Crystal record: TiNbRuNi (P4mm)

This crystal was derived from TiNbRuCo (P4mm; itself made from TiRu by substitution) by replacing Co by Ni.

Method
The geometry is from PBE (VASP, 500 eV cutoff) under symmetry constraints. Values from the machine-learned potential MACE-MPA-0 follow a separate relaxation.

Computing times, on virtual CPUs of a shared server
Method | k-points | One run
PBE (VASP) | 13×13×6 | 83 s on 1 CPU
MACE-MPA-0 | n/a | under 1 s on 1 CPU
One run is the wall time to compute the 4-atom cell from scratch, at fixed geometry with those k-points, plus any analysis of its bands, orbitals and charges, which differs between methods.

The properties listed below are for a state with no moment on Ni. The plasma energy is the unscreened one, from the bands' slopes on the Fermi surface, which was sampled on a fine grid of its own, and not on the k-mesh. It is not the plasmon's energy, which is shifted by transitions between bands. Among metals that have been measured, Drude fits to optical data mostly come within 10% of such values for simple and noble metals. They are up to about 40% lower for transition metals and their compounds, and lower still for strongly correlated ones. The mean over directions is a root mean square. The product ρλ of resistivity and mean free path follows from the Fermi surface alone, which was sampled on a fine grid of its own, and not on the k-mesh. It assumes one mean free path λ for all electrons, and gives neither ρ nor λ by itself. The smaller it is, the less resistivity a thin film's or wire's surfaces add. As a guide to real films it is rough: among metals that have been measured, fits to resistivity against thickness match it for some, and are larger for most, at times tenfold. The mean over directions is a harmonic one.

Properties
Property | PBE | MACE-MPA-0
Formation energy (eV/atom) | −0.354 | −0.374
Volume per atom (Å³) | 14.68 | 14.78
Drude plasma energy (mean over directions), in eV | 4.65 | n/a
Resistivity times mean free path, ρλ (mean over directions), in 10⁻¹⁶ Ω m² | 8.2 | n/a

It has no band gap in PBE.

Stability
At 0 K, PBE finds no imaginary vibration at the zone centre.

Structure
The crystal is tetragonal (P4mm). Its primitive cell in extended XYZ format, in Å:
4
Lattice="3.0211 0 0 0 3.0211 0 0 0 6.4351" pbc="T T T"
Ti 0 0 3.174
Ni 1.511 1.511 1.775
Nb 0 0 0.008
Ru 1.511 1.511 4.695